Computed properties of PdNi2 (P63/mmc)

The starting structure is that of Ni2In (P6_3/mmc), with In replaced by Pd.

Method
PBE: plane-wave DFT (VASP), gave the structure
PET-OMat-S: machine-learned potential, relaxed for itself
TPSS: meta-GGA DFT (VASP), at the PBE geometry

Computing times, on virtual CPUs of a shared server
Method | k-points | One run
PBE (VASP) | 11×11×8 | 4 min on 1 CPU
TPSS (VASP) | 11×11×8 | 6.4 min on 6 CPUs
PET-OMat-S | n/a | under 1 s on 1 CPU
One run is the wall time to compute the 6-atom cell from scratch, at fixed geometry with those k-points, plus any analysis of its bands, orbitals and charges, which differs between methods.

A machine-learned potential finds that this structure, once disturbed, distorts and gains at least 129 meV per atom. The density of states is a broadened average over interpolated bands, and can be 20% or more from the value at the Fermi level itself. Bulk PdNi2 was computed with parallel spins. At its relaxed geometry under PBE, the lower of two antiparallel starts ends about 40 meV per magnetic atom higher, and no other order was tried.

Structure
The crystal is hexagonal, P63/mmc (No. 194), with a = 4.196 Å, c = 5.030 Å. Its sites are Ni 2a (0, 0, 0), 2c (1/3, 2/3, 1/4); Pd 2d (2/3, 1/3, 1/4).

Properties
Method | Formation energy (eV/atom) | Spin moment per atom (μB) | Volume per atom (Å³) | Density of states at E_F (states/eV per atom)
PBE | 0.163 | 0.57 | 12.78 | 2.04
PET-OMat-S | 0.157 | n/a | 12.68 | n/a
TPSS | n/a | 0.60 | n/a | 1.80

It has no band gap in PBE, and the states at the Fermi level are mainly Ni d.

Stability
At 0 K, PET-OMat-S finds it unstable against strain. In PBE it is unstable against its elements.